Computed properties of MoPd5 (P-62m)

The starting structure is a calculated one from the Alexandria database (agm005546098).

Structure relaxed by r2SCAN in our DFT code. Relaxed separately: the hybrid HSE06 (our DFT code).

Computing times, on virtual CPUs of a shared AMD EPYC server
Method | k-points | One run
r2SCAN (our DFT code) | 9×9×8 | 62 s on 1 CPU
OFR2 (VASP) | 9×9×8 | not given
r2SCAN+SOC (our DFT code) | 9×9×8 | 2.2 min on 1 CPU
HSE06 (our DFT code) | 7×7×7 | 64 s on 4 CPUs
One run is the wall time to compute the 6-atom cell from scratch, at fixed geometry with those k-points, plus any analysis of its bands, orbitals and charges, which differs between methods.

The plasma energy is the unscreened one, from the bands' slopes on the Fermi surface, which was sampled on a fine grid of its own, and not on the k-mesh. It is not the plasmon's energy, which is shifted by transitions between bands. Among metals that have been measured, Drude fits to optical data mostly come within 10% of such values for simple and noble metals. They are up to about 40% lower for transition metals and their compounds, and lower still for strongly correlated ones. The mean over directions is a root mean square. The resistivity is only the part that phonons cause in a perfect, ordered crystal, by the Boltzmann equation with harmonic phonons and no thermal expansion. In tests, half of 74 compounds measured 1.1 to 2 times r2SCAN's value, or 1.2 to 2.1 times PBEsol's, in part from their defects. A quarter measured more, carbides often several times as much, and a few about a third less than was computed. The mean over directions is the inverse of the mean conductivity, and is near a polycrystal's value. HSE06 tends to make a metal's bands too wide and its moments too large, so a GGA is often nearer to measurement.

The crystal is hexagonal (P-62m). Its primitive cell in fractional coordinates:
a, b, c = 4.801, 4.801, 4.46 Å; α, β, γ = 90°, 90°, 120°
Mo 0 0 0
Pd 0.3333 0.6667 0
Pd 0.6667 0.3333 0
Pd 0.3276 0 0.5
Pd 0.6724 0.6724 0.5
Pd 0 0.3276 0.5

At 0 K, r2SCAN finds no imaginary vibration in a supercell of 162 atoms.

Property | Method and value
Formation energy (eV/atom) | r2SCAN gives −0.051, HSE06 gives −0.084
Volume per atom (Å³) | r2SCAN gives 14.84, HSE06 gives 14.73
Resistivity from phonons at 300 K (mean over directions), in μΩ cm | r2SCAN gives 46.7
Drude plasma energy (mean over directions), in eV | r2SCAN gives 3.08

It has no band gap in r2SCAN, and the states at the Fermi level are mainly Pd d and Mo d. It has none in HSE06 either.